Relaxed structures: Mg2RhAl3

In Mg2RhAl3, a fraction x of the Al atoms was replaced by In. Every composition used one cell of 6 atoms with 3 of these sites, and the atoms and the lattice relaxed.

Mg2RhAl3 (R-3m), relaxed in rev-vdW-DF2 (VASP):
{"group": "R-3m", "cell": {"a": 5.281, "c": 12.5}, "sites": [["Al", "9d", 0, 0.5, 0.5], ["Mg", "6c", 0, 0, 0.3715], ["Rh", "3a", 0, 0, 0]]}

Mg2RhAl3 (R-3m), relaxed in LDA (SIESTA):
{"group": "R-3m", "cell": {"a": 5.216, "c": 12.37}, "sites": [["Al", "9d", 0, 0.5, 0.5], ["Mg", "6c", 0, 0, 0.3715], ["Rh", "3a", 0, 0, 0]]}

Mg2RhAl2In (C2/m), relaxed in PBEsol (our DFT code):
{"group": "C2/m", "cell": {"a": 8.93, "b": 5.266, "c": 5.373, "beta": 121.53}, "sites": [["Al", "4e", 0.25, 0.25, 0], ["In", "2c", 0, 0, 0.5], ["Mg", "4i", 0.1177, 0.5, 0.3485], ["Rh", "2a", 0, 0, 0]]}

Mg2RhAl2In (C2/m), relaxed in rev-vdW-DF2 (VASP):
{"group": "C2/m", "cell": {"a": 8.973, "b": 5.271, "c": 5.416, "beta": 121.26}, "sites": [["Al", "4e", 0.25, 0.25, 0], ["In", "2c", 0, 0, 0.5], ["Mg", "4i", 0.1162, 0.5, 0.345], ["Rh", "2a", 0, 0, 0]]}

Mg2RhAl2In (C2/m), relaxed in BEEF-vdW (VASP):
{"group": "C2/m", "cell": {"a": 9.044, "b": 5.302, "c": 5.466, "beta": 121.33}, "sites": [["Al", "4e", 0.25, 0.25, 0], ["In", "2c", 0, 0, 0.5], ["Mg", "4i", 0.1153, 0.5, 0.3435], ["Rh", "2a", 0, 0, 0]]}

Mg2RhAl2In (C2/m), relaxed in r2SCAN+SOC (our DFT code):
{"group": "C2/m", "cell": {"a": 8.964, "b": 5.274, "c": 5.39, "beta": 121.78}, "sites": [["Al", "4e", 0.25, 0.25, 0], ["In", "2c", 0, 0, 0.5], ["Mg", "4i", 0.1174, 0.5, 0.3475], ["Rh", "2a", 0, 0, 0]]}

Mg2RhAl2In (C2/m), relaxed in HSE06 (our DFT code):
{"group": "C2/m", "cell": {"a": 8.932, "b": 5.28, "c": 5.385, "beta": 121.01}, "sites": [["Al", "4e", 0.25, 0.25, 0], ["In", "2c", 0, 0, 0.5], ["Mg", "4i", 0.1156, 0.5, 0.3448], ["Rh", "2a", 0, 0, 0]]}

Mg2RhAl2In (C2/m), relaxed in LDA (SIESTA):
{"group": "C2/m", "cell": {"a": 8.88, "b": 5.216, "c": 5.346, "beta": 121.89}, "sites": [["Al", "4e", 0.25, 0.25, 0], ["In", "2c", 0, 0, 0.5], ["Mg", "4i", 0.1186, 0.5, 0.3497], ["Rh", "2a", 0, 0, 0]]}

Mg2RhAlIn2 (C2/m), unstable to distortion according to a learned potential, relaxed in PBEsol (our DFT code):
{"group": "C2/m", "cell": {"a": 9.078, "b": 5.868, "c": 5.237, "beta": 123.74}, "sites": [["Al", "2c", 0, 0, 0.5], ["In", "4e", 0.25, 0.25, 0], ["Mg", "4i", 0.1397, 0.5, 0.3927], ["Rh", "2a", 0, 0, 0]]}

Mg2RhAlIn2 (C2/m), unstable to distortion according to a learned potential, relaxed in HSE06 (our DFT code):
{"group": "C2/m", "cell": {"a": 9.086, "b": 5.89, "c": 5.251, "beta": 123.21}, "sites": [["Al", "2c", 0, 0, 0.5], ["In", "4e", 0.25, 0.25, 0], ["Mg", "4i", 0.1401, 0.5, 0.3942], ["Rh", "2a", 0, 0, 0]]}

Mg2RhIn3 (R-3m), unstable to distortion according to a learned potential, relaxed in PBEsol (our DFT code):
{"group": "R-3m", "cell": {"a": 5.813, "c": 12.792}, "sites": [["In", "9d", 0, 0.5, 0.5], ["Mg", "6c", 0, 0, 0.3738], ["Rh", "3a", 0, 0, 0]]}

Mg2RhIn3 (R-3m), unstable to distortion according to a learned potential, relaxed in rev-vdW-DF2 (VASP):
{"group": "R-3m", "cell": {"a": 5.896, "c": 12.796}, "sites": [["In", "9d", 0, 0.5, 0.5], ["Mg", "6c", 0, 0, 0.3746], ["Rh", "3a", 0, 0, 0]]}

Mg2RhIn3 (R-3m), unstable to distortion according to a learned potential, relaxed in BEEF-vdW (VASP):
{"group": "R-3m", "cell": {"a": 5.988, "c": 12.931}, "sites": [["In", "9d", 0, 0.5, 0.5], ["Mg", "6c", 0, 0, 0.3753], ["Rh", "3a", 0, 0, 0]]}

Mg2RhIn3 (R-3m), unstable to distortion according to a learned potential, relaxed in r2SCAN+SOC (our DFT code):
{"group": "R-3m", "cell": {"a": 5.819, "c": 12.905}, "sites": [["In", "9d", 0, 0.5, 0.5], ["Mg", "6c", 0, 0, 0.3732], ["Rh", "3a", 0, 0, 0]]}

Mg2RhIn3 (R-3m), unstable to distortion according to a learned potential, relaxed in HSE06 (our DFT code):
{"group": "R-3m", "cell": {"a": 5.848, "c": 12.837}, "sites": [["In", "9d", 0, 0.5, 0.5], ["Mg", "6c", 0, 0, 0.3736], ["Rh", "3a", 0, 0, 0]]}

Mg2RhIn3 (R-3m), unstable to distortion according to a learned potential, relaxed in LDA (SIESTA):
{"group": "R-3m", "cell": {"a": 5.752, "c": 12.764}, "sites": [["In", "9d", 0, 0.5, 0.5], ["Mg", "6c", 0, 0, 0.3732], ["Rh", "3a", 0, 0, 0]]}
